Relaxed structures: NiTa2O6

The amount of Cr in NiTa2O6 was varied, by putting it in place of one Ni atom in cells of 72 and 36 atoms. In each cell the atoms and the lattice relaxed.

NiTa2O6 (P42/mnm), spin-polarized, relaxed in PBE0:
{"group": "P4_2/mnm", "cell": {"a": 4.729, "c": 9.102}, "sites": [["Ni", "2a", 0, 0, 0], ["O", "4f", 0.189, 0.811, 0.5], ["O", "8j", 0.203, 0.797, 0.1749], ["Ta", "4e", 0, 0, 0.3313]]}

Cr substituting for Ni in NiTa2O6 (P42/mnm), 12.5% Cr, spin-polarized, relaxed in r2SCAN:
{"group": "Fmmm", "cell": {"a": 13.358, "b": 13.368, "c": 18.174}, "sites": [["Cr", "4a", 0, 0, 0], ["Ni", "4b", 0, 0, 0.5], ["Ni", "8c", 0, 0.25, 0.25], ["Ni", "8d", 0.25, 0, 0.25], ["Ni", "8e", 0.25, 0.25, 0], ["O", "8h", 0, 0.1511, 0], ["O", "8h", 0, 0.1566, 0.5], ["O", "16l", 0.1544, 0.25, 0.25], ["O", "16m", 0, 0.148, 0.163], ["O", "16m", 0, 0.1485, 0.3369], ["O", "16n", 0.0962, 0, 0.25], ["O", "16n", 0.0982, 0, 0.0833], ["O", "16n", 0.1016, 0, 0.4134], ["O", "16o", 0.2497, 0.0956, 0], ["O", "32p", 0.1484, 0.2496, 0.4131], ["O", "32p", 0.2482, 0.1013, 0.1625], ["Ta", "8i", 0, 0, 0.1677], ["Ta", "8i", 0, 0, 0.3342], ["Ta", "16j", 0.25, 0.25, 0.1658], ["Ta", "16m", 0, 0.2497, 0.4151], ["Ta", "16n", 0.2495, 0, 0.4159]]}

Cr substituting for Ni in NiTa2O6 (P42/mnm), 12.5% Cr, spin-polarized, relaxed in PBEsol:
{"group": "Fmmm", "cell": {"a": 13.368, "b": 13.375, "c": 17.987}, "sites": [["Cr", "4a", 0, 0, 0], ["Ni", "4b", 0, 0, 0.5], ["Ni", "8c", 0, 0.25, 0.25], ["Ni", "8d", 0.25, 0, 0.25], ["Ni", "8e", 0.25, 0.25, 0], ["O", "8h", 0, 0.1503, 0], ["O", "8h", 0, 0.156, 0.5], ["O", "16l", 0.1538, 0.25, 0.25], ["O", "16m", 0, 0.1478, 0.1639], ["O", "16m", 0, 0.1484, 0.3361], ["O", "16n", 0.0964, 0, 0.2503], ["O", "16n", 0.0979, 0, 0.0828], ["O", "16n", 0.1021, 0, 0.4144], ["O", "16o", 0.2492, 0.0962, 0], ["O", "32p", 0.1483, 0.2496, 0.4139], ["O", "32p", 0.2482, 0.1012, 0.1635], ["Ta", "8i", 0, 0, 0.1684], ["Ta", "8i", 0, 0, 0.336], ["Ta", "16j", 0.25, 0.25, 0.1655], ["Ta", "16m", 0, 0.2499, 0.4147], ["Ta", "16n", 0.2493, 0, 0.0844]]}

Cr substituting for Ni in NiTa2O6 (P42/mnm), 12.5% Cr, spin-polarized, relaxed in HSE06:
{"group": "Fmmm", "cell": {"a": 13.351, "b": 13.369, "c": 18.212}, "sites": [["Cr", "4a", 0, 0, 0], ["Ni", "4b", 0, 0, 0.5], ["Ni", "8c", 0, 0.25, 0.25], ["Ni", "8d", 0.25, 0, 0.25], ["Ni", "8e", 0.25, 0.25, 0], ["O", "8h", 0, 0.1524, 0], ["O", "8h", 0, 0.1571, 0.5], ["O", "16l", 0.1555, 0.25, 0.25], ["O", "16m", 0, 0.1481, 0.1626], ["O", "16m", 0, 0.1487, 0.3374], ["O", "16n", 0.0959, 0, 0.2498], ["O", "16n", 0.0981, 0, 0.0834], ["O", "16n", 0.1015, 0, 0.4129], ["O", "16o", 0.2498, 0.0946, 0], ["O", "32p", 0.1484, 0.2497, 0.4126], ["O", "32p", 0.2482, 0.1015, 0.1618], ["Ta", "8i", 0, 0, 0.1673], ["Ta", "8i", 0, 0, 0.3336], ["Ta", "16j", 0.25, 0.25, 0.1656], ["Ta", "16m", 0, 0.2498, 0.4152], ["Ta", "16n", 0.2493, 0, 0.4157]]}

Cr substituting for Ni in NiTa2O6 (P42/mnm), 25% Cr, spin-polarized, relaxed in r2SCAN:
{"group": "Immm", "cell": {"a": 6.673, "b": 6.687, "c": 18.173}, "sites": [["Cr", "2a", 0, 0, 0], ["Ni", "2c", 0, 0, 0.5], ["Ni", "4j", 0, 0.5, 0.25], ["O", "4g", 0, 0.3064, 0], ["O", "4h", 0, 0.3089, 0.5], ["O", "8l", 0, 0.2959, 0.1627], ["O", "8l", 0, 0.2974, 0.3376], ["O", "8m", 0.1927, 0, 0.25], ["O", "8m", 0.1986, 0, 0.0837], ["O", "8m", 0.203, 0, 0.4134], ["Ta", "4i", 0, 0, 0.1682], ["Ta", "4i", 0, 0, 0.3347], ["Ta", "4j", 0, 0.5, 0.0848], ["Ta", "4j", 0, 0.5, 0.416]]}

Cr substituting for Ni in NiTa2O6 (P42/mnm), 25% Cr, spin-polarized, relaxed in PBEsol:
{"group": "Immm", "cell": {"a": 6.68, "b": 6.685, "c": 17.98}, "sites": [["Cr", "2a", 0, 0, 0], ["Ni", "2c", 0, 0, 0.5], ["Ni", "4j", 0, 0.5, 0.2503], ["O", "4g", 0, 0.3043, 0], ["O", "4h", 0, 0.3071, 0.5], ["O", "8l", 0, 0.2958, 0.1635], ["O", "8l", 0, 0.2975, 0.3367], ["O", "8m", 0.1934, 0, 0.2499], ["O", "8m", 0.1978, 0, 0.0825], ["O", "8m", 0.2039, 0, 0.4141], ["Ta", "4i", 0, 0, 0.1686], ["Ta", "4i", 0, 0, 0.3357], ["Ta", "4j", 0, 0.5, 0.086], ["Ta", "4j", 0, 0.5, 0.4162]]}

Cr substituting for Ni in NiTa2O6 (P42/mnm), 25% Cr, spin-polarized, relaxed in PBE0:
{"group": "Immm", "cell": {"a": 6.669, "b": 6.685, "c": 18.204}, "sites": [["Cr", "2a", 0, 0, 0], ["Ni", "2c", 0, 0, 0.5], ["Ni", "4j", 0, 0.5, 0.2501], ["O", "4g", 0, 0.3077, 0], ["O", "4h", 0, 0.3102, 0.5], ["O", "8l", 0, 0.2957, 0.1622], ["O", "8l", 0, 0.2974, 0.3382], ["O", "8m", 0.1918, 0, 0.25], ["O", "8m", 0.1987, 0, 0.0837], ["O", "8m", 0.2034, 0, 0.4126], ["Ta", "4i", 0, 0, 0.1677], ["Ta", "4i", 0, 0, 0.3343], ["Ta", "4j", 0, 0.5, 0.0847], ["Ta", "4j", 0, 0.5, 0.4163]]}

Cr substituting for Ni in NiTa2O6 (P42/mnm), 25% Cr, spin-polarized, relaxed in HSE06:
{"group": "Immm", "cell": {"a": 6.67, "b": 6.687, "c": 18.201}, "sites": [["Cr", "2a", 0, 0, 0], ["Ni", "2c", 0, 0, 0.5], ["Ni", "4j", 0, 0.5, 0.2501], ["O", "4g", 0, 0.3078, 0], ["O", "4h", 0, 0.3103, 0.5], ["O", "8l", 0, 0.2956, 0.1621], ["O", "8l", 0, 0.2973, 0.3382], ["O", "8m", 0.1917, 0, 0.25], ["O", "8m", 0.1987, 0, 0.0838], ["O", "8m", 0.2034, 0, 0.4126], ["Ta", "4i", 0, 0, 0.1678], ["Ta", "4i", 0, 0, 0.3344], ["Ta", "4j", 0, 0.5, 0.0848], ["Ta", "4j", 0, 0.5, 0.4163]]}
